Computed properties of PtRhAl (P3m1)

This crystal was derived from PtCuAl (P3m1; itself made from Cu by substitution) by replacing Cu by Rh.

How was it computed?
The geometry is from PBEsol (420 eV cutoff) under symmetry constraints. Values from the machine-learned potential PET-OMat-S follow a separate relaxation.

Computing times, on virtual CPUs of a shared Intel Xeon (Granite Rapids) server
Method | k-points | Work | Runs | Total CPU time
PBEsol | 15×15×6 | 4 cells of 3 atoms, relaxed, some with phonons, elastic constants, plasma energy and resistivity | 121 | 8.1 h
r2SCAN | 15×15×6 | 4 cells of 3 atoms, relaxed, with plasma energy and resistivity | 32 | 20 h
PET-OMat-S | n/a | 4 cells of 3 atoms, relaxed, some with phonons and elastic constants | 98 | 2.2 min
This crystal was computed as one of a series. A total includes any relaxation, mostly from another method's geometry, and further runs for band edges, spin states, other properties or references, whose cells and meshes can differ.

The plasma energy is the unscreened one, from the bands' slopes on the Fermi surface, which was sampled on a fine grid of its own, and not on the k-mesh. It is not the plasmon's energy, which is shifted by transitions between bands. Among metals that have been measured, Drude fits to optical data mostly come within 10% of such values for simple and noble metals. They are up to about 40% lower for transition metals and their compounds, and lower still for strongly correlated ones. The mean over directions is a root mean square, and can be far from the value in any one direction: here the values in the basal plane and along c differ by a factor of up to 2.0. Spin-orbit coupling can matter with Pt: in tests on metals with 5d elements, it lowered the plasma energy by 5% typically and 17% at most. The resistivity is only the part that phonons cause in a perfect, ordered crystal, by the Boltzmann equation with harmonic phonons and no thermal expansion. In tests, half of 39 compounds measured 1.2 to 2 times PBEsol's, in part from their defects. A third measured more, carbides often several times as much, and a few somewhat less. Spin-orbit coupling is left out, and can matter with Pt: in tests with Ta, W, Re, Ir and Pt, leaving it out put the resistivity 4 to 36% low. The mean over directions is the inverse of the mean conductivity, and is near a polycrystal's value.

Where are the atoms?
data_PtRhAl
_symmetry_space_group_name_H-M 'P3m1'
_symmetry_Int_Tables_number 156
_cell_length_a 2.8
_cell_length_b 2.8
_cell_length_c 6.229
_cell_angle_alpha 90
_cell_angle_beta 90
_cell_angle_gamma 120
loop_
_atom_site_label
_atom_site_fract_x
_atom_site_fract_y
_atom_site_fract_z
Al1 0.6667 0.3333 0.6609
Rh1 0.3333 0.6667 0.3578
Pt1 0 0 0.9812

What does the calculation predict?
Property | Method and value
Formation energy (eV/atom) | PBEsol gives −0.604, PET-OMat-S gives −0.620
Volume per atom (Å³) | PBEsol gives 14.10, PET-OMat-S gives 14.62
Resistivity from phonons at 300 K (mean over directions), in μΩ cm | PBEsol gives 6.13
Drude plasma energy (mean over directions), in eV | PBEsol gives 6.04

It has no band gap in PBEsol, and the states at the Fermi level are mainly Rh d and Pt d.

What is known of its stability?
At 0 K, PBEsol finds no imaginary vibration in a supercell of 54 atoms.